Relaxed structures: BaAgBiSe3

In BaAgBiSe3, every Se atom was replaced by S or Te. Each began in the structure of BaAgBiSe3, and the atoms and the lattice relaxed within its symmetry.

BaAgBiSe3 (P21/m), relaxed in PBEsol:
{"group": "P2_1/m", "cell": {"a": 8.682, "b": 4.266, "c": 9.373, "beta": 104.26}, "sites": [["Ag", "2e", 0.0824, 0.75, 0.0893], ["Ba", "2e", 0.1938, 0.75, 0.7501], ["Bi", "2e", 0.3251, 0.25, 0.3454], ["Se", "2e", 0.1012, 0.75, 0.3797], ["Se", "2e", 0.2416, 0.25, 0.0198], ["Se", "2e", 0.4429, 0.25, 0.6627]]}

BaAgBiTe3 (P21/m), held on the lattice of BaAgBiSe3, relaxed in r2SCAN:
{"group": "P2_1/m", "cell": {"a": 8.824, "b": 4.323, "c": 9.528, "beta": 104.8}, "sites": [["Ag", "2e", 0.0736, 0.75, 0.0873], ["Ba", "2e", 0.1985, 0.75, 0.7615], ["Bi", "2e", 0.3222, 0.25, 0.3597], ["Te", "2e", 0.0923, 0.75, 0.388], ["Te", "2e", 0.2598, 0.25, 0.0307], ["Te", "2e", 0.4504, 0.25, 0.6836]]}

BaAgBiTe3 (P21/m), held on the lattice of BaAgBiSe3, relaxed in PBEsol:
{"group": "P2_1/m", "cell": {"a": 8.682, "b": 4.266, "c": 9.373, "beta": 104.26}, "sites": [["Ag", "2e", 0.0725, 0.75, 0.0914], ["Ba", "2e", 0.1965, 0.75, 0.7654], ["Bi", "2e", 0.3223, 0.25, 0.3663], ["Te", "2e", 0.0885, 0.75, 0.3927], ["Te", "2e", 0.2603, 0.25, 0.0343], ["Te", "2e", 0.4527, 0.25, 0.693]]}
